Relaxed structures: TiNiSi

A uniaxial stress strained TiNiSi along [111]. Positive strain is tensile. Indices refer to the conventional cell of the ordered crystal (F-43m). The atoms and the rest of the lattice relaxed, so that the only stress is the imposed one.

TiNiSi (F-43m), relaxed in PBEsol (GPAW):
{"group": "F-43m", "cell": {"a": 5.521}, "sites": [["Ni", "4a", 0, 0, 0], ["Si", "4c", 0.25, 0.25, 0.25], ["Ti", "4d", 0.25, 0.25, 0.75]]}

TiNiSi (F-43m), -0.8% uniaxial strain along [111], relaxed in PBE (VASP):
{"group": "R3m", "cell": {"a": 3.949, "c": 9.579}, "sites": [["Ni", "3a", 0, 0, 0.0001], ["Si", "3a", 0, 0, 0.2504], ["Ti", "3a", 0, 0, 0.7495]]}

TiNiSi (F-43m), -0.8% uniaxial strain along [111], relaxed in PBEsol (GPAW):
{"group": "R3m", "cell": {"a": 3.912, "c": 9.487}, "sites": [["Ni", "3a", 0, 0, 0.0001], ["Si", "3a", 0, 0, 0.2504], ["Ti", "3a", 0, 0, 0.7495]]}

TiNiSi (F-43m), +0.8% uniaxial strain along [111], relaxed in PBE (VASP):
{"group": "R3m", "cell": {"a": 3.935, "c": 9.733}, "sites": [["Ni", "3a", 0, 0, 0.9999], ["Si", "3a", 0, 0, 0.2497], ["Ti", "3a", 0, 0, 0.7504]]}

TiNiSi (F-43m), +0.8% uniaxial strain along [111], relaxed in PBEsol (GPAW):
{"group": "R3m", "cell": {"a": 3.897, "c": 9.64}, "sites": [["Ni", "3a", 0, 0, 0.9999], ["Si", "3a", 0, 0, 0.2496], ["Ti", "3a", 0, 0, 0.7504]]}

TiNiSi (F-43m), +1.6% uniaxial strain along [111], relaxed in PBE (VASP):
{"group": "R3m", "cell": {"a": 3.928, "c": 9.81}, "sites": [["Ni", "3a", 0, 0, 0.9998], ["Si", "3a", 0, 0, 0.2494], ["Ti", "3a", 0, 0, 0.7509]]}

TiNiSi (F-43m), +1.6% uniaxial strain along [111], relaxed in PBEsol (GPAW):
{"group": "R3m", "cell": {"a": 3.89, "c": 9.716}, "sites": [["Ni", "3a", 0, 0, 0.0002], ["Si", "3a", 0, 0, 0.7507], ["Ti", "3a", 0, 0, 0.2492]]}

TiNiSi (F-43m), +1.6% uniaxial strain along [111], other dimensions held, relaxed in PBE (VASP):
{"group": "R3m", "cell": {"a": 3.942, "c": 9.81}, "sites": [["Ni", "3a", 0, 0, 0.0002], ["Si", "3a", 0, 0, 0.7505], ["Ti", "3a", 0, 0, 0.2493]]}

TiNiSi (F-43m), +1.6% uniaxial strain along [111], other dimensions held, relaxed in PBEsol (GPAW):
{"group": "R3m", "cell": {"a": 3.904, "c": 9.716}, "sites": [["Ni", "3a", 0, 0, 0.0001], ["Si", "3a", 0, 0, 0.7505], ["Ti", "3a", 0, 0, 0.2493]]}
